Relaxed structures from a DFT study of Br on N's site in Si3N4 (P31c)

They can include metastable forms and reference structures, such as a clean host or a free molecule. Learned potentials proposed many of the starting structures, and made any amorphous part.

A periodic cell (BrN47Si36, charge +2), relaxed in HSE06:
84
Lattice="3.8763 -6.7139 5.6197 -7.7525 0 5.6197 -3.8763 -6.7139 -5.6197" pbc="T T T"
N -3.883 -6.767 -3.951
N -2.66 -8.855 -2.635
N -6.336 -6.657 -2.595
N -2.574 -4.629 -2.583
Si -3.779 -8.305 -1.503
N -5.172 -9.265 -1.391
N -1.568 -11.201 -1.345
N -1.043 -6.436 -1.263
N -8.786 -6.349 -1.257
N -1.173 -2.62 -1.283
N -3.904 -6.666 -1.169
N -5.573 -4.383 -1.244
Si -5.55 -6.098 -1.15
Si -2.541 -5.586 -1.141
Si -0.798 -10.385 -0.056
Si -6.237 -9.569 -0.025
Si -0.217 -7.251 0.007
Si -7.992 -7.246 0
Si -5.234 -3.256 0.025
Si -2.327 -2.879 -0.02
N -6.342 -6.739 0.224
N -2.685 -4.569 0.219
Br -2.934 -9.257 0.331
N -5.592 -9.025 1.52
N -8.806 -6.987 1.52
N -1.024 -7.001 1.543
N -5.047 -4.09 1.537
N -1.707 -2.32 1.507
N -1.112 -10.875 1.594
Si -10.297 -7.855 1.588
Si -3.591 -4.989 1.636
Si -1.665 -0.585 1.632
Si 0.326 -11.803 1.744
Si -5.534 -7.296 1.652
N -3.893 -6.698 1.67
Si -2.528 -7.662 1.943
N -3.865 -11.154 2.513
N -7.745 -4.488 2.507
N 0.007 -4.471 2.547
Si -4.106 -12.841 2.812
Si -5.238 -10.148 2.805
Si -7.986 -6.167 2.819
Si -0.206 -6.152 2.84
Si -6.179 -3.831 2.815
Si 1.596 -3.845 2.806
Si -1.395 -3.472 2.753
Si -9.072 -3.442 2.818
Si -2.283 -10.545 2.851
N -6.506 -11.311 3.01
N -6.348 -6.709 3.04
N 1.406 -6.734 3.02
N -2.634 -4.641 3.008
N -6.545 -2.148 3.039
N -2.624 -8.843 3.133
N -5.025 -9.344 4.348
N -1.047 -6.416 4.342
N -5.559 -4.414 4.337
Si -6.466 -12.324 4.406
Si 2.251 -6.218 4.424
Si -3.566 -8.421 4.528
N -3.879 -6.724 4.468
Si -5.511 -6.14 4.451
Si -2.571 -5.588 4.461
Si -7.441 -1.734 4.452
N -7.731 -8.925 5.31
N -0.019 -8.943 5.308
N -3.918 -2.213 5.303
Si -6.139 -9.532 5.626
Si -0.241 -7.264 5.63
Si -5.234 -3.286 5.606
N -6.805 -11.221 5.769
N -6.327 -6.752 5.841
N 1.409 -6.738 5.825
N -2.679 -4.548 5.818
N -6.517 -2.145 5.827
N -2.635 -8.825 5.89
N -5.039 -4.097 7.137
N -5.534 -9.038 7.155
N -1.032 -6.995 7.166
Si -3.566 -5.004 7.244
Si -2.554 -7.826 7.297
Si -5.494 -7.295 7.262
N -3.874 -6.705 7.277
N -3.869 -6.754 10.083

A periodic cell (BrN47Si36, charge +1, net moment 1 μB), relaxed in HSE06:
84
Lattice="3.8763 -6.7139 5.6197 -7.7525 0 5.6197 -3.8763 -6.7139 -5.6197" pbc="T T T"
N -3.877 -6.761 -3.948
N -2.629 -8.841 -2.587
N -6.335 -6.654 -2.597
N -2.572 -4.641 -2.577
N -1.431 -11.234 -1.407
N -5.272 -9.169 -1.43
Si -3.743 -8.384 -1.386
N -1.022 -6.413 -1.254
N -1.167 -2.628 -1.287
N -8.795 -6.352 -1.244
Si -5.531 -6.118 -1.152
N -5.548 -4.39 -1.247
N -3.883 -6.715 -1.14
Si -2.539 -5.607 -1.132
Si -0.882 -10.361 -0.032
Si -6.268 -9.55 -0.035
Si -7.999 -7.237 0.013
Si -0.245 -7.232 0.05
Si -5.225 -3.255 0.019
Si -2.323 -2.887 -0.024
Br -3.224 -9.868 0.194
N -6.348 -6.736 0.222
N -2.691 -4.572 0.217
N -5.628 -9.023 1.524
N -8.81 -6.988 1.534
N -5.04 -4.084 1.536
N -1.697 -2.314 1.49
N -1.105 -10.886 1.614
Si -10.303 -7.859 1.62
Si -5.522 -7.291 1.649
N -0.985 -6.902 1.582
Si -3.588 -5.009 1.641
Si -1.655 -0.58 1.637
Si 0.336 -11.798 1.735
Si -2.491 -7.726 1.719
N -3.898 -6.702 1.68
N -7.745 -4.486 2.493
N -3.87 -11.157 2.573
N 0.019 -4.424 2.627
Si -4.107 -12.844 2.833
Si -5.246 -10.136 2.814
Si -7.983 -6.164 2.826
Si -6.178 -3.834 2.808
Si 1.625 -3.831 2.828
Si -9.077 -3.449 2.814
Si -1.41 -3.438 2.767
Si -2.28 -10.521 2.854
Si -0.193 -6.115 2.879
N -6.496 -11.318 3.004
N -6.347 -6.701 3.033
N 1.418 -6.726 3.027
N -2.632 -4.625 3.008
N -6.543 -2.151 3.031
N -2.634 -8.825 3.054
N -5.045 -9.312 4.345
N -5.573 -4.414 4.339
Si -6.472 -12.312 4.416
N -1.034 -6.392 4.375
Si 2.287 -6.224 4.415
Si -5.513 -6.145 4.449
Si -3.552 -8.402 4.469
N -3.879 -6.71 4.468
Si -2.569 -5.583 4.451
Si -7.43 -1.748 4.457
N -0.009 -8.934 5.311
N -3.952 -2.204 5.311
N -7.785 -8.913 5.351
Si -6.172 -9.517 5.625
Si -0.227 -7.251 5.639
Si -5.252 -3.289 5.613
N -6.79 -11.212 5.776
N -6.325 -6.768 5.834
N 1.426 -6.72 5.824
N -2.692 -4.537 5.809
N -2.63 -8.816 5.855
N -6.536 -2.157 5.854
N -5.044 -4.101 7.134
N -5.547 -9.038 7.158
N -1.026 -6.998 7.176
Si -3.566 -5.003 7.243
Si -2.555 -7.829 7.28
Si -5.5 -7.293 7.262
N -3.873 -6.706 7.276
N -3.846 -6.775 10.092

A periodic cell (BrN47Si36), relaxed in HSE06:
84
Lattice="3.8763 -6.7139 5.6197 -7.7525 0 5.6197 -3.8763 -6.7139 -5.6197" pbc="T T T"
N -3.854 -6.745 -3.946
N -6.338 -6.648 -2.603
N -2.557 -4.601 -2.579
N -2.607 -8.847 -2.468
N -1.323 -11.28 -1.475
N -5.159 -9.1 -1.326
N -1.032 -6.384 -1.266
N -5.545 -4.36 -1.263
N -1.143 -2.615 -1.275
N -3.88 -6.648 -1.175
N -8.819 -6.396 -1.243
Si -5.511 -6.104 -1.168
Si -2.554 -5.56 -1.134
Si -3.526 -8.369 -1.003
Si -0.987 -10.387 -0.039
Si -6.218 -9.528 -0.017
Si -8.004 -7.239 0.024
Si -0.266 -7.248 0.01
Si -5.215 -3.237 0.001
Si -2.292 -2.859 0.007
Br -3.372 -10.542 0.085
N -6.362 -6.699 0.215
N -2.661 -4.537 0.233
N -5.59 -8.986 1.539
Si -2.641 -7.772 1.476
N -1.074 -6.958 1.51
N -5.026 -4.035 1.537
N -1.666 -2.292 1.526
N -1.078 -10.872 1.627
Si -5.536 -7.243 1.642
N -8.807 -6.994 1.554
Si -1.627 -0.564 1.649
Si 0.364 -11.783 1.729
Si -10.303 -7.874 1.712
N -3.931 -6.624 1.682
Si -3.56 -4.951 1.66
N -7.737 -4.46 2.484
N 0.022 -4.439 2.606
N -3.884 -11.176 2.678
Si -2.296 -10.512 2.83
Si -5.233 -10.118 2.825
Si -7.992 -6.136 2.822
Si -0.253 -6.145 2.816
Si -6.169 -3.813 2.805
Si -9.068 -3.42 2.814
Si -4.114 -12.861 2.853
N -2.718 -8.821 2.914
Si 1.627 -3.826 2.851
Si -1.337 -3.361 2.851
N -6.48 -11.313 3.001
N -6.358 -6.67 3.033
N 1.379 -6.744 2.998
N -2.606 -4.551 3.036
N -6.538 -2.132 3.02
N -5.068 -9.271 4.346
N -1.056 -6.419 4.341
N -5.574 -4.39 4.342
Si -6.476 -12.309 4.417
Si -3.556 -8.376 4.399
Si 2.292 -6.254 4.376
Si -5.521 -6.125 4.445
Si -2.567 -5.559 4.447
N -3.886 -6.681 4.452
Si -7.401 -1.744 4.478
N -7.836 -8.945 5.339
N 0.013 -8.924 5.315
N -3.922 -2.204 5.327
Si -6.203 -9.53 5.617
Si -0.218 -7.243 5.621
Si -5.233 -3.274 5.628
N -6.741 -11.228 5.785
N -2.621 -8.784 5.798
N -6.347 -6.775 5.814
N 1.454 -6.75 5.803
N -2.681 -4.526 5.82
N -6.519 -2.148 5.895
N -5.557 -9.03 7.144
N -5.045 -4.095 7.137
Si -5.513 -7.291 7.241
N -1.026 -6.984 7.159
Si -2.559 -7.817 7.251
N -3.885 -6.697 7.263
Si -3.564 -4.989 7.251
N -3.839 -6.786 10.079

A periodic cell (BrN47Si36, charge -1, net moment 1 μB), relaxed in HSE06:
84
Lattice="3.8763 -6.7139 5.6197 -7.7525 0 5.6197 -3.8763 -6.7139 -5.6197" pbc="T T T"
N -3.853 -6.722 -3.965
N -6.329 -6.643 -2.615
N -2.571 -4.594 -2.594
N -2.654 -8.835 -2.467
N -5.25 -9.081 -1.385
N -1.387 -11.14 -1.347
N -8.812 -6.448 -1.26
N -1.015 -6.393 -1.272
N -5.536 -4.369 -1.25
N -1.136 -2.613 -1.283
N -3.883 -6.64 -1.203
Si -5.51 -6.107 -1.173
Si -2.547 -5.567 -1.164
Si -3.638 -8.377 -1.035
Si -6.22 -9.556 -0.017
Si -7.996 -7.258 0.026
Si -0.208 -7.249 0.003
Si -5.206 -3.25 0.01
Si -2.287 -2.866 -0.008
Br -3.639 -10.698 0.085
Si -1.322 -10.026 0.068
N -6.349 -6.717 0.212
N -2.652 -4.55 0.216
Si -2.563 -7.903 1.425
N -1.042 -6.973 1.495
N -5.012 -4.07 1.539
N -1.669 -2.292 1.508
N -1.094 -10.847 1.605
N -5.624 -9.004 1.554
Si -5.504 -7.27 1.633
N -8.789 -7.018 1.563
N -3.874 -6.701 1.632
Si -3.543 -5.012 1.634
Si -1.617 -0.559 1.638
Si 0.367 -11.744 1.661
Si -10.311 -7.86 1.714
N -7.728 -4.461 2.487
N 0.01 -4.43 2.593
N -3.884 -11.186 2.73
Si -2.285 -10.537 2.839
Si -5.233 -10.122 2.842
Si -7.971 -6.143 2.817
Si -0.245 -6.139 2.802
Si -6.159 -3.814 2.81
Si -9.069 -3.422 2.805
Si -1.364 -3.373 2.824
Si -4.109 -12.874 2.854
N -2.707 -8.851 2.92
Si 1.614 -3.81 2.891
N -6.478 -11.319 3.015
N -6.325 -6.658 3.02
N 1.415 -6.667 3.015
N -2.608 -4.585 3.014
N -6.531 -2.127 3.02
N -1.06 -6.451 4.32
N -5.049 -9.269 4.351
Si -3.545 -8.39 4.393
N -3.876 -6.696 4.437
Si -5.502 -6.121 4.445
Si 2.301 -6.138 4.423
Si -2.565 -5.58 4.434
N -5.568 -4.385 4.351
Si -6.441 -12.297 4.452
Si -7.409 -1.711 4.472
N -7.749 -8.937 5.336
N 0.016 -8.933 5.313
N -3.926 -2.221 5.345
Si -6.174 -9.581 5.63
Si -0.207 -7.246 5.608
Si -5.244 -3.276 5.65
N -6.514 -11.28 5.843
N -2.61 -8.793 5.802
N 1.461 -6.758 5.799
N -6.315 -6.726 5.831
N -2.732 -4.546 5.804
N -6.526 -2.132 5.89
N -1.016 -6.986 7.148
N -5.544 -9.009 7.156
Si -2.551 -7.816 7.248
N -5.052 -4.085 7.173
Si -5.501 -7.273 7.26
N -3.869 -6.694 7.264
Si -3.568 -4.986 7.265
N -3.843 -6.741 10.077

A periodic cell (BrN47Si36, charge -2), relaxed in HSE06:
84
Lattice="3.8763 -6.7139 5.6197 -7.7525 0 5.6197 -3.8763 -6.7139 -5.6197" pbc="T T T"
N -3.864 -6.662 -4.021
N -2.67 -8.83 -2.777
N -6.302 -6.648 -2.618
N -2.616 -4.58 -2.634
N -5.113 -9.116 -1.389
N -1.515 -11.039 -1.338
Si -3.422 -8.47 -1.262
N -8.803 -6.445 -1.257
N -0.993 -6.337 -1.288
N -1.146 -2.606 -1.309
N -3.793 -6.729 -1.194
Si -5.428 -6.167 -1.181
Si -2.542 -5.558 -1.202
N -5.445 -4.423 -1.221
Si -6.107 -9.582 -0.024
Si -7.937 -7.255 -0.002
Si -0.228 -7.181 0.028
Si -5.194 -3.272 0.03
Si -2.29 -2.857 -0.021
Si -1.772 -9.688 0.087
Br -3.815 -10.998 0.234
N -6.283 -6.735 0.205
N -2.651 -4.551 0.193
Si -10.301 -7.78 1.547
N -8.755 -6.974 1.509
N -4.991 -4.109 1.548
N -1.662 -2.296 1.497
Si 0.256 -11.65 1.608
N -1.197 -10.747 1.581
N -5.571 -9.01 1.567
Si -5.453 -7.283 1.638
N -1.009 -6.903 1.552
N -3.803 -6.767 1.64
Si -3.507 -5.051 1.623
Si -1.604 -0.56 1.615
Si -2.422 -7.954 1.707
N -7.74 -4.437 2.463
N 0.024 -4.422 2.551
Si -7.958 -6.123 2.788
Si -0.21 -6.1 2.835
Si -6.161 -3.813 2.791
Si 1.634 -3.794 2.812
Si -9.106 -3.414 2.772
Si -1.333 -3.381 2.806
Si -4.082 -12.843 2.874
N -3.863 -11.143 2.906
Si -2.256 -10.516 2.921
Si -5.231 -10.103 2.89
N -6.473 -11.312 2.996
N -6.306 -6.634 2.998
N 1.438 -6.632 3.023
N -2.591 -4.59 3.006
N -6.526 -2.125 3.007
N -2.642 -8.84 3.182
N -1.067 -6.475 4.316
N -5.559 -4.372 4.325
N -5.145 -9.208 4.386
Si -5.504 -6.104 4.443
Si 2.295 -6.035 4.429
Si -2.563 -5.59 4.425
Si -7.427 -1.677 4.414
Si -6.436 -12.272 4.451
Si -3.601 -8.397 4.527
N -3.886 -6.693 4.467
N 0.005 -8.927 5.336
N -3.832 -2.219 5.32
N -7.913 -8.859 5.373
Si -6.341 -9.523 5.624
Si -0.193 -7.229 5.618
Si -5.183 -3.248 5.595
N -6.57 -11.233 5.815
N 1.49 -6.795 5.771
N -6.322 -6.693 5.832
N -2.756 -4.547 5.773
N -6.459 -2.072 5.761
N -2.626 -8.836 5.885
N -5.617 -8.985 7.146
N -5.032 -4.087 7.111
N -0.997 -6.974 7.169
Si -3.561 -4.986 7.239
Si -2.532 -7.804 7.27
Si -5.511 -7.255 7.264
N -3.864 -6.697 7.259
N -3.853 -6.697 10.046

A periodic cell (BrN47Si36, charge -3, net moment 1 μB), relaxed in HSE06:
84
Lattice="3.8763 -6.7139 5.6197 -7.7525 0 5.6197 -3.8763 -6.7139 -5.6197" pbc="T T T"
N -3.845 -6.724 -4.007
N -2.704 -8.843 -2.587
N -6.326 -6.646 -2.621
N -2.564 -4.589 -2.608
N -5.215 -9.066 -1.39
N -1.436 -11.107 -1.326
N -3.871 -6.619 -1.257
N -8.809 -6.46 -1.266
N -1.007 -6.382 -1.282
N -1.135 -2.615 -1.285
Si -5.483 -6.11 -1.185
Si -2.548 -5.564 -1.174
N -5.531 -4.37 -1.233
Si -3.541 -8.38 -0.988
Si -6.154 -9.579 -0.016
Si -7.971 -7.268 0.014
Si -0.217 -7.253 0.01
Si -5.208 -3.249 0.017
Si -2.289 -2.863 -0.004
Br -3.771 -10.848 0.113
Si -1.465 -9.85 0.151
N -6.333 -6.716 0.205
N -2.649 -4.546 0.211
Si -2.593 -8.09 1.369
N -8.777 -7.014 1.542
N -1.071 -6.978 1.474
N -4.997 -4.059 1.546
N -1.664 -2.294 1.506
Si 0.349 -11.741 1.647
N -1.107 -10.88 1.611
N -5.647 -9.005 1.584
Si -5.477 -7.268 1.629
Si -3.53 -5.036 1.64
Si -1.606 -0.56 1.632
Si -10.31 -7.862 1.664
N -3.874 -6.697 1.669
N -7.721 -4.458 2.481
N 0.006 -4.45 2.568
N -3.871 -11.169 2.794
Si -2.266 -10.502 2.849
Si -0.274 -6.158 2.772
Si -7.97 -6.146 2.807
Si -6.151 -3.813 2.805
Si -9.066 -3.423 2.799
Si -1.335 -3.365 2.837
Si -4.096 -12.855 2.855
Si -5.223 -10.111 2.864
Si 1.602 -3.798 2.894
N -6.471 -11.321 3.012
N -2.681 -8.836 3.034
N -6.326 -6.656 3.016
N 1.402 -6.671 3.016
N -2.598 -4.577 3.017
N -6.529 -2.125 3.017
N -1.078 -6.477 4.306
N -5.564 -4.384 4.343
N -5.058 -9.262 4.376
Si -3.548 -8.391 4.436
Si -5.505 -6.122 4.443
Si 2.286 -6.091 4.421
Si -2.571 -5.585 4.426
Si -6.438 -12.294 4.454
N -3.885 -6.697 4.464
Si -7.413 -1.698 4.454
N 0.013 -8.927 5.321
N -3.884 -2.231 5.343
N -7.734 -8.93 5.351
Si -6.193 -9.583 5.639
Si -0.204 -7.233 5.603
Si -5.21 -3.275 5.639
N -6.488 -11.289 5.849
N -2.616 -8.799 5.846
N 1.473 -6.786 5.786
N -6.319 -6.706 5.834
N -2.777 -4.554 5.792
N -6.491 -2.118 5.832
N -5.537 -9.003 7.161
N -1.011 -6.977 7.152
N -5.056 -4.084 7.168
Si -2.546 -7.804 7.26
Si -5.511 -7.265 7.263
N -3.873 -6.693 7.276
Si -3.578 -4.981 7.266
N -3.853 -6.727 10.062

A periodic cell (BrN47Si36, charge -4), relaxed in HSE06:
84
Lattice="3.8763 -6.7139 5.6197 -7.7525 0 5.6197 -3.8763 -6.7139 -5.6197" pbc="T T T"
N -3.842 -6.717 -4.024
N -2.726 -8.862 -2.674
N -6.314 -6.651 -2.622
N -2.573 -4.59 -2.614
N -1.441 -11.134 -1.379
N -5.166 -9.087 -1.367
N -8.803 -6.458 -1.27
N -1.006 -6.369 -1.282
N -1.136 -2.619 -1.288
N -3.837 -6.652 -1.236
Si -5.445 -6.126 -1.189
Si -2.553 -5.565 -1.172
N -5.502 -4.377 -1.242
Si -3.423 -8.458 -0.921
Si -6.126 -9.582 -0.013
Si -7.955 -7.266 0.006
Si -0.233 -7.252 0.016
Si -5.208 -3.247 0.008
Si -2.29 -2.859 0.001
Si -1.553 -9.776 0.085
Br -3.804 -10.926 0.169
N -6.319 -6.713 0.2
N -2.654 -4.539 0.214
Si -2.66 -8.103 1.426
N -8.772 -7.007 1.526
N -1.092 -6.973 1.474
N -4.997 -4.036 1.545
N -1.659 -2.296 1.51
Si 0.328 -11.727 1.634
N -1.12 -10.87 1.584
N -5.664 -9.003 1.602
Si -10.309 -7.86 1.633
Si -5.476 -7.263 1.633
Si -1.597 -0.561 1.627
N -3.905 -6.645 1.748
Si -3.534 -5.012 1.659
N -7.726 -4.457 2.476
N 0.005 -4.469 2.555
N -3.857 -11.149 2.822
Si -2.248 -10.472 2.835
Si -0.285 -6.171 2.766
Si -7.977 -6.148 2.805
Si -6.157 -3.811 2.795
Si -9.076 -3.427 2.796
Si -1.306 -3.358 2.849
Si -4.079 -12.84 2.859
Si -5.222 -10.108 2.873
Si 1.6 -3.8 2.863
N -6.463 -11.327 3.006
N -6.341 -6.66 3.02
N 1.386 -6.703 3.014
N -2.592 -4.556 3.029
N -6.533 -2.126 3.015
N -2.658 -8.816 3.111
N -1.087 -6.483 4.305
N -5.563 -4.382 4.329
N -5.07 -9.254 4.385
Si -5.513 -6.122 4.442
Si 2.282 -6.096 4.403
Si -2.575 -5.581 4.425
Si -7.416 -1.699 4.443
Si -6.438 -12.297 4.451
Si -3.559 -8.386 4.473
N -3.893 -6.692 4.494
N -7.74 -8.919 5.347
N 0.011 -8.919 5.323
N -3.862 -2.229 5.33
Si -6.215 -9.581 5.639
Si -0.204 -7.224 5.605
Si -5.192 -3.272 5.619
N -6.488 -11.289 5.841
N 1.481 -6.802 5.777
N -6.327 -6.7 5.838
N -2.782 -4.553 5.791
N -6.469 -2.108 5.794
N -2.622 -8.806 5.87
N -5.056 -4.093 7.139
N -5.54 -9.006 7.159
N -1.006 -6.973 7.161
Si -2.542 -7.801 7.268
Si -5.518 -7.269 7.26
N -3.875 -6.695 7.284
Si -3.581 -4.982 7.262
N -3.852 -6.731 10.054

A periodic cell (BrN47Si36, charge +2), relaxed in DD-RSH-CAM:
84
Lattice="3.8763 -6.7139 5.6197 -7.7525 0 5.6197 -3.8763 -6.7139 -5.6197" pbc="T T T"
N -3.883 -6.767 -3.957
N -2.677 -8.857 -2.647
N -6.333 -6.648 -2.603
N -2.568 -4.638 -2.588
Si -3.787 -8.304 -1.51
N -5.174 -9.267 -1.39
N -1.564 -11.2 -1.342
N -8.786 -6.352 -1.256
N -1.043 -6.44 -1.258
N -1.174 -2.621 -1.281
N -3.907 -6.667 -1.18
Si -5.551 -6.095 -1.154
N -5.574 -4.381 -1.244
Si -2.542 -5.589 -1.143
Si -0.793 -10.388 -0.052
Si -6.237 -9.569 -0.021
Si -0.216 -7.255 0.013
Si -7.991 -7.247 0.003
Si -5.234 -3.255 0.027
Si -2.328 -2.88 -0.017
N -6.338 -6.747 0.216
N -2.696 -4.568 0.213
Br -2.924 -9.238 0.324
N -5.589 -9.025 1.522
N -8.804 -6.989 1.523
N -5.05 -4.09 1.539
N -1.707 -2.322 1.509
N -1.11 -10.877 1.595
Si -10.298 -7.853 1.583
Si -5.532 -7.295 1.649
N -1.022 -6.999 1.551
Si -3.593 -4.988 1.635
Si -1.664 -0.587 1.628
Si 0.324 -11.805 1.743
N -3.892 -6.695 1.67
Si -2.528 -7.656 1.947
N -3.865 -11.153 2.524
N -7.746 -4.489 2.523
N 0.008 -4.47 2.562
Si -4.105 -12.84 2.813
Si -5.236 -10.148 2.808
Si -7.987 -6.167 2.823
Si -0.203 -6.149 2.845
Si -6.182 -3.832 2.819
Si 1.595 -3.844 2.809
Si -1.394 -3.474 2.756
Si -9.072 -3.445 2.823
Si -2.284 -10.543 2.851
N -6.499 -11.318 3.004
N -6.345 -6.699 3.033
N 1.411 -6.723 3.013
N -2.627 -4.647 3.002
N -6.557 -2.151 3.031
N -2.634 -8.842 3.128
N -1.046 -6.417 4.344
N -5.558 -4.412 4.34
Si -6.466 -12.326 4.402
N -5.027 -9.344 4.352
Si 2.254 -6.216 4.42
Si -5.509 -6.139 4.448
Si -7.442 -1.734 4.448
Si -3.567 -8.42 4.527
N -3.878 -6.723 4.464
Si -2.571 -5.587 4.459
N -7.729 -8.929 5.327
N -0.019 -8.944 5.323
N -3.916 -2.213 5.318
Si -6.139 -9.532 5.631
Si -0.24 -7.266 5.633
Si -5.233 -3.284 5.609
N -6.811 -11.221 5.766
N -6.324 -6.763 5.835
N 1.413 -6.75 5.817
N -2.69 -4.546 5.812
N -6.509 -2.136 5.818
N -2.628 -8.817 5.883
N -5.041 -4.096 7.14
N -5.533 -9.04 7.159
N -1.031 -6.995 7.167
Si -3.568 -5.004 7.243
Si -2.555 -7.825 7.293
Si -5.493 -7.296 7.26
N -3.874 -6.705 7.272
N -3.869 -6.755 10.077

A periodic cell (BrN47Si36, charge +1, net moment 1 μB), relaxed in DD-RSH-CAM:
84
Lattice="3.8763 -6.7139 5.6197 -7.7525 0 5.6197 -3.8763 -6.7139 -5.6197" pbc="T T T"
N -3.877 -6.761 -3.954
N -2.648 -8.844 -2.602
N -6.332 -6.646 -2.604
N -2.567 -4.65 -2.582
N -1.433 -11.232 -1.401
N -5.273 -9.178 -1.43
Si -3.756 -8.38 -1.402
N -1.169 -2.628 -1.284
N -8.793 -6.355 -1.245
N -1.024 -6.418 -1.249
Si -5.533 -6.115 -1.156
N -5.552 -4.388 -1.247
N -3.887 -6.714 -1.15
Si -2.541 -5.611 -1.134
Si -0.875 -10.364 -0.029
Si -6.267 -9.552 -0.031
Si -7.998 -7.239 0.015
Si -5.226 -3.254 0.022
Si -2.326 -2.887 -0.02
Si -0.244 -7.236 0.055
Br -3.205 -9.832 0.189
N -6.344 -6.745 0.215
N -2.703 -4.571 0.21
N -5.624 -9.023 1.526
N -8.808 -6.989 1.535
N -5.044 -4.084 1.538
N -1.698 -2.317 1.493
N -1.105 -10.889 1.614
Si -10.304 -7.857 1.613
Si -5.52 -7.29 1.647
N -0.978 -6.902 1.589
Si -3.591 -5.007 1.64
Si -1.654 -0.582 1.632
Si 0.334 -11.8 1.734
Si -2.489 -7.714 1.736
N -3.899 -6.697 1.681
N -7.747 -4.487 2.512
N -3.869 -11.156 2.576
N 0.019 -4.425 2.638
Si -4.106 -12.842 2.832
Si -5.243 -10.138 2.816
Si -7.984 -6.164 2.831
Si -6.181 -3.835 2.812
Si 1.622 -3.832 2.831
Si -9.078 -3.451 2.819
Si -1.409 -3.443 2.769
Si -2.283 -10.52 2.854
Si -0.188 -6.112 2.884
N -6.489 -11.325 2.998
N -6.344 -6.691 3.028
N 1.425 -6.714 3.022
N -2.626 -4.633 3.001
N -6.554 -2.154 3.024
N -2.642 -8.826 3.056
N -5.045 -9.315 4.349
N -5.572 -4.412 4.341
Si -6.471 -12.314 4.412
N -1.032 -6.392 4.376
Si 2.289 -6.222 4.413
Si -5.512 -6.145 4.447
Si -2.569 -5.584 4.45
Si -3.554 -8.402 4.471
N -3.879 -6.71 4.466
Si -7.432 -1.745 4.453
N -0.01 -8.935 5.326
N -3.948 -2.205 5.326
N -7.78 -8.918 5.365
Si -6.171 -9.52 5.629
Si -0.227 -7.254 5.641
Si -5.249 -3.287 5.616
N -6.796 -11.214 5.773
N -6.322 -6.779 5.828
N 1.429 -6.734 5.816
N -2.703 -4.536 5.803
N -6.526 -2.147 5.842
N -2.624 -8.809 5.852
N -5.045 -4.099 7.137
N -5.547 -9.04 7.161
N -1.026 -6.997 7.177
Si -3.568 -5.003 7.242
Si -2.555 -7.828 7.278
Si -5.498 -7.294 7.26
N -3.873 -6.706 7.272
N -3.846 -6.774 10.085

A periodic cell (BrN47Si36), relaxed in DD-RSH-CAM:
84
Lattice="3.8763 -6.7139 5.6197 -7.7525 0 5.6197 -3.8763 -6.7139 -5.6197" pbc="T T T"
N -3.854 -6.746 -3.951
N -6.336 -6.64 -2.609
N -2.551 -4.611 -2.583
N -2.619 -8.848 -2.483
N -1.327 -11.277 -1.468
N -5.163 -9.11 -1.326
N -1.033 -6.389 -1.263
N -5.548 -4.355 -1.261
N -1.146 -2.614 -1.272
N -3.884 -6.644 -1.182
N -8.817 -6.396 -1.243
Si -5.513 -6.1 -1.172
Si -2.554 -5.562 -1.136
Si -3.539 -8.363 -1.023
Si -0.977 -10.391 -0.034
Si -6.219 -9.53 -0.013
Si -0.266 -7.253 0.014
Si -8.003 -7.24 0.025
Si -5.217 -3.235 0.004
Si -2.296 -2.859 0.01
Br -3.361 -10.526 0.09
N -6.359 -6.708 0.209
N -2.674 -4.534 0.226
N -5.591 -8.987 1.542
Si -2.637 -7.761 1.489
N -1.068 -6.955 1.515
N -5.03 -4.035 1.539
N -1.667 -2.294 1.529
N -1.075 -10.878 1.629
Si -5.535 -7.244 1.64
N -8.805 -6.992 1.555
Si -1.625 -0.565 1.646
Si 0.363 -11.786 1.728
Si -10.302 -7.871 1.703
N -3.933 -6.621 1.68
Si -3.565 -4.95 1.658
N -7.739 -4.46 2.502
N 0.023 -4.438 2.616
N -3.883 -11.175 2.678
Si -2.297 -10.512 2.83
Si -5.231 -10.12 2.827
Si -7.992 -6.135 2.827
Si -0.248 -6.141 2.822
Si -6.172 -3.813 2.809
Si -9.069 -3.422 2.819
Si -1.339 -3.367 2.849
Si -4.113 -12.857 2.853
N -2.723 -8.822 2.917
Si 1.626 -3.826 2.853
N -6.474 -11.319 2.995
N -6.355 -6.66 3.027
N 1.386 -6.733 2.992
N -2.601 -4.561 3.028
N -6.549 -2.135 3.015
N -5.067 -9.277 4.349
N -1.052 -6.416 4.344
N -5.573 -4.389 4.345
Si -6.475 -12.311 4.413
Si -3.557 -8.376 4.401
N -3.886 -6.683 4.449
Si 2.294 -6.251 4.375
Si -5.52 -6.125 4.442
Si -2.567 -5.561 4.444
Si -7.405 -1.742 4.474
N 0.011 -8.923 5.33
N -3.921 -2.204 5.341
N -7.831 -8.949 5.352
Si -6.2 -9.533 5.621
Si -0.218 -7.243 5.624
Si -5.232 -3.273 5.632
N -6.747 -11.229 5.781
N -2.616 -8.778 5.797
N -6.345 -6.786 5.807
N 1.457 -6.76 5.798
N -2.691 -4.525 5.814
N -6.511 -2.139 5.883
N -5.557 -9.032 7.147
N -5.045 -4.093 7.14
Si -5.512 -7.292 7.238
N -1.025 -6.983 7.162
Si -3.566 -4.99 7.249
Si -2.559 -7.815 7.25
N -3.885 -6.697 7.259
N -3.839 -6.785 10.073
